Crystal record: Zr2Pd2InP (I-42d)

This crystal was modelled from Zr2Pd2InBi (I-42d) by replacing Bi by P.

We optimised the atoms and lattice with plane-wave r2SCAN in VASP, keeping the symmetry. We then ran the hybrid HSE06 (VASP) on the result. For comparison we relaxed it with PBEsol (VASP) and the machine-learned potential PET-OMAD-S.

Computing times, on virtual CPUs of a shared AMD EPYC server
Method | k-points | One run
r2SCAN (VASP) | 5×5×5 | not given
PBEsol (VASP) | 5×5×5 | not given
mBEEF (VASP) | 5×5×5 | not given
HSE06 (VASP) | 3×3×3 | not given
DD-r2SCANH (VASP) | 3×3×3 | not given
PET-OMAD-S | n/a | under 1 s on 1 CPU
PBEsol+DMFT (w2dynamics) | 6×6×6 | 11 min on 8 CPUs
One run is the wall time to compute the 12-atom cell from scratch, at fixed geometry with those k-points, plus any analysis of its bands, orbitals and charges, which differs between methods. One run of DD-r2SCANH (VASP) leaves out the run for its permittivity. DMFT's k-points and times are for primitive cells, which can have fewer atoms, and one run covers its bands and all the iterations of its loop.

The formation energy's elemental references include orthorhombic P.

The crystal is tetragonal (I-42d). Its primitive cell in fractional coordinates:
a, b, c = 7.627, 7.627, 7.627 Å; α, β, γ = 132.27°, 132.27°, 69.8°
Zr 0.9964 0.4964 0.5
Zr 0.5036 0.0036 0.5
Zr 0.7536 0.7536 0
Zr 0.2464 0.2464 0
Pd 0.6042 0.625 0.4792
Pd 0.375 0.8542 0.9792
Pd 0.1458 0.125 0.5208
Pd 0.875 0.3958 0.0208
In 0.75 0.25 0.5
In 0 0 0
P 0.25 0.75 0.5
P 0.5 0.5 0

Property | Method and value
Band gap (eV) | r2SCAN gives 0.60, HSE06 gives 0.72, PBEsol gives 0.48
Formation energy (eV/atom) | r2SCAN gives −0.792, PBEsol gives −0.727, PET-OMAD-S gives −0.708
Volume per atom (Å³) | r2SCAN gives 19.85, PBEsol gives 19.35, PET-OMAD-S gives 19.33
Bulk modulus (GPa) | r2SCAN gives 133, PBEsol gives 138, PET-OMAD-S gives 132
Shear modulus (GPa) | r2SCAN gives 52, PBEsol gives 53, PET-OMAD-S gives 47
Debye temperature from elasticity (K) | r2SCAN gives 324, PBEsol gives 325, PET-OMAD-S gives 308

In r2SCAN the valence edge is mainly Zr d and Pd p; the conduction edge is mainly Zr d and Pd d. Dynamical mean-field theory (PBEsol+DMFT in w2dynamics; U = 5.1 eV and J = 0.7 eV on Pd d; a static U of 2 eV on P p) describes the paramagnet at 600 K. Such results depend on U and J, and a gap is typically 0.6 eV off. The paramagnet is an insulator, whose states are 5% Pd d just below the gap and 15% just above. It has a gap of about 0.4 eV and no large unscreened d moment.

At 0 K, PBEsol finds no imaginary vibration at the zone centre.